Relaxed structures: C8H14O4

Biaxial strain was applied to C8H14O4 in the (010) plane. Positive strain is tensile. The atoms and the rest of the lattice relaxed, so that the only stress is the imposed one.

C8H14O4 (P1), -1% biaxial strain in the (010) plane, relaxed in r2SCAN+D3(BJ):
26
Lattice="0.5291 -5.5438 -0.0059 0.2093 1.9982 5.9364 -6.3295 -0.0202 -0.061" pbc="T T T"
O -5.158 -1.017 0.26
O -4.784 -4.338 0.476
H -1.296 -1.664 0.84
C -5.453 -0.03 0.921
H -5.436 -2.439 1.576
H -3.125 -3.136 1.693
C -1.568 -1.654 1.897
H -1.543 -3.801 2.028
H -2.278 -0.833 2.041
C -2.219 -2.979 2.278
C -5.982 -0.085 2.331
O -5.714 -2.475 2.51
H -0.306 0.789 2.559
C -0.33 -1.379 2.754
H -5.125 0.069 2.998
H -4.352 -2.283 3.467
C -2.545 -3.065 3.764
H -2.896 -4.072 4.018
O -3.592 -2.124 4.082
C -0.722 -1.384 4.228
H -1.439 -0.574 4.387
H -0.609 -3.515 4.549
C -1.348 -2.715 4.634
H 0.151 -1.162 4.846
H -4.157 -2.317 5.474
H -1.66 -2.684 5.681

C8H14O4 (P1), -0.5% biaxial strain in the (010) plane, relaxed in r2SCAN+D3(BJ):
26
Lattice="0.5318 -5.5716 -0.0162 0.2075 2.0191 5.9005 -6.3615 -0.0202 -0.0587" pbc="T T T"
O -5.181 -1.011 0.257
O -4.795 -4.361 0.475
H -1.29 -1.653 0.817
C -5.475 -0.027 0.922
H -3.13 -3.124 1.65
H -5.469 -2.441 1.561
C -1.567 -1.65 1.873
H -1.553 -3.799 1.993
H -2.275 -0.828 2.017
C -2.227 -2.975 2.242
C -6.013 -0.088 2.328
O -5.75 -2.481 2.494
H -0.309 0.785 2.551
C -0.333 -1.384 2.738
H -5.162 0.065 3.003
H -4.374 -2.286 3.436
C -2.563 -3.068 3.724
H -2.92 -4.074 3.97
O -3.607 -2.123 4.043
C -0.732 -1.4 4.21
H -1.445 -0.586 4.372
H -0.633 -3.533 4.514
C -1.369 -2.73 4.603
H 0.139 -1.188 4.833
H -4.169 -2.316 5.437
H -1.686 -2.704 5.648

C8H14O4 (P1), +0.5% biaxial strain in the (010) plane, relaxed in rVV10:
26
Lattice="0.5629 -5.5846 -0.0099 0.1612 2.0123 5.784 -6.5361 -0.0012 -0.0088" pbc="T T T"
O -5.325 -0.992 0.284
O -4.899 -4.331 0.529
H -1.305 -1.637 0.758
C -5.629 -0.004 0.962
H -3.19 -3.098 1.551
H -5.657 -2.451 1.571
C -1.599 -1.642 1.817
H -1.619 -3.807 1.918
H -2.304 -0.807 1.96
C -2.289 -2.968 2.164
C -6.198 -0.072 2.368
O -5.948 -2.493 2.514
H -0.322 0.792 2.535
C -0.365 -1.392 2.708
H -5.354 0.072 3.066
H -4.497 -2.28 3.38
C -2.654 -3.073 3.649
H -3.035 -4.082 3.882
O -3.704 -2.104 3.968
C -0.788 -1.425 4.185
H -1.493 -0.596 4.352
H -0.731 -3.577 4.465
C -1.46 -2.758 4.554
H 0.083 -1.24 4.828
H -4.293 -2.295 5.373
H -1.791 -2.741 5.603

C8H14O4 (P1), +0.5% biaxial strain in the (010) plane, relaxed in r2SCAN+D3(BJ):
26
Lattice="0.5368 -5.6278 -0.0197 0.2021 2.0428 5.8247 -6.4254 -0.0206 -0.0519" pbc="T T T"
O -5.233 -1.012 0.26
O -4.827 -4.42 0.491
H -1.295 -1.617 0.784
C -5.527 -0.031 0.931
H -5.543 -2.441 1.537
H -3.139 -3.106 1.569
C -1.576 -1.64 1.838
H -1.564 -3.788 1.915
H -2.282 -0.819 2.003
C -2.241 -2.97 2.173
C -6.079 -0.1 2.332
O -5.829 -2.498 2.468
H -0.309 0.775 2.548
C -0.344 -1.397 2.714
H -5.234 0.042 3.017
H -4.413 -2.317 3.383
C -2.592 -3.091 3.65
H -2.948 -4.104 3.872
O -3.64 -2.157 3.981
C -0.758 -1.435 4.182
H -0.668 -3.573 4.443
H -1.469 -0.623 4.352
C -1.403 -2.771 4.544
H 0.109 -1.241 4.818
H -4.204 -2.354 5.38
H -1.728 -2.767 5.587

C8H14O4 (P1), +1% biaxial strain in the (010) plane, relaxed in rVV10:
26
Lattice="0.5656 -5.6121 -0.0185 0.1653 2.0319 5.7505 -6.5687 -0.0013 -0.0127" pbc="T T T"
O -5.346 -0.986 0.278
O -4.911 -4.354 0.526
H -1.295 -1.623 0.737
C -5.65 -0.001 0.96
H -3.19 -3.084 1.504
H -5.688 -2.452 1.552
C -1.595 -1.636 1.794
H -1.624 -3.802 1.879
H -2.298 -0.8 1.94
C -2.293 -2.962 2.125
C -6.227 -0.075 2.363
O -5.982 -2.499 2.494
H -0.319 0.788 2.534
C -0.366 -1.397 2.694
H -5.387 0.064 3.067
H -4.516 -2.286 3.346
C -2.669 -3.076 3.607
H -3.056 -4.086 3.829
O -3.718 -2.106 3.927
C -0.798 -1.442 4.168
H -1.499 -0.61 4.339
H -0.753 -3.596 4.429
C -1.479 -2.774 4.521
H 0.071 -1.268 4.818
H -4.302 -2.297 5.337
H -1.816 -2.765 5.568

C8H14O4 (P1), +1% biaxial strain in the (010) plane, relaxed in r2SCAN+D3(BJ):
26
Lattice="0.5393 -5.6555 -0.026 0.2035 2.0599 5.7852 -6.4573 -0.0207 -0.0533" pbc="T T T"
O -5.256 -1.008 0.256
O -4.837 -4.444 0.493
H -1.287 -1.603 0.762
C -5.548 -0.03 0.932
H -3.141 -3.092 1.521
H -5.576 -2.442 1.519
C -1.574 -1.634 1.814
H -1.571 -3.783 1.872
H -2.278 -0.813 1.983
C -2.247 -2.964 2.132
C -6.109 -0.105 2.329
O -5.864 -2.505 2.448
H -0.307 0.771 2.546
C -0.346 -1.403 2.699
H -5.268 0.032 3.021
H -4.432 -2.325 3.349
C -2.608 -3.098 3.606
H -2.969 -4.11 3.817
O -3.655 -2.162 3.94
C -0.769 -1.453 4.164
H -1.477 -0.639 4.338
H -0.69 -3.593 4.404
C -1.423 -2.789 4.509
H 0.095 -1.27 4.806
H -4.213 -2.36 5.343
H -1.753 -2.795 5.55

C8H14O4 (P1), +1% biaxial strain in the (010) plane, other dimensions held, relaxed in rVV10:
26
Lattice="0.5658 -5.6136 0.0003 0.1557 2.011 5.8169 -6.5686 -0.0013 -0.0018" pbc="T T T"
O -5.379 -1.008 0.291
O -4.927 -4.375 0.549
H -1.323 -1.673 0.778
C -5.675 -0.019 0.969
H -3.205 -3.126 1.593
H -5.693 -2.465 1.596
C -1.61 -1.667 1.839
H -1.633 -3.832 1.96
H -2.315 -0.831 1.978
C -2.302 -2.99 2.202
C -6.247 -0.082 2.375
O -5.98 -2.502 2.54
H -0.345 0.778 2.528
C -0.372 -1.406 2.722
H -5.405 0.075 3.074
H -4.508 -2.301 3.42
C -2.66 -3.087 3.69
H -3.029 -4.1 3.929
O -3.72 -2.13 4.014
C -0.789 -1.43 4.201
H -1.492 -0.598 4.366
H -0.732 -3.579 4.5
C -1.461 -2.759 4.585
H 0.085 -1.241 4.839
H -4.325 -2.34 5.431
H -1.786 -2.731 5.636

C8H14O4 (P1), +1% biaxial strain in the (010) plane, other dimensions held, relaxed in r2SCAN+D3(BJ):
26
Lattice="0.5396 -5.6569 -0.0092 0.2142 2.043 5.8619 -6.4575 -0.0208 -0.0641" pbc="T T T"
O -5.274 -1.022 0.251
O -4.861 -4.458 0.494
H -1.292 -1.659 0.801
C -5.566 -0.042 0.922
H -5.567 -2.461 1.548
H -3.138 -3.137 1.602
C -1.573 -1.668 1.856
H -1.563 -3.815 1.957
H -2.279 -0.845 2.009
C -2.24 -2.994 2.206
C -6.116 -0.111 2.325
O -5.849 -2.507 2.48
H -0.319 0.761 2.552
C -0.34 -1.412 2.729
H -5.271 0.039 3.007
H -4.414 -2.334 3.409
C -2.591 -3.104 3.684
H -2.94 -4.117 3.914
O -3.647 -2.176 4.012
C -0.754 -1.44 4.197
H -1.464 -0.624 4.361
H -0.666 -3.574 4.48
C -1.402 -2.771 4.572
H 0.113 -1.242 4.83
H -4.226 -2.39 5.423
H -1.725 -2.755 5.616
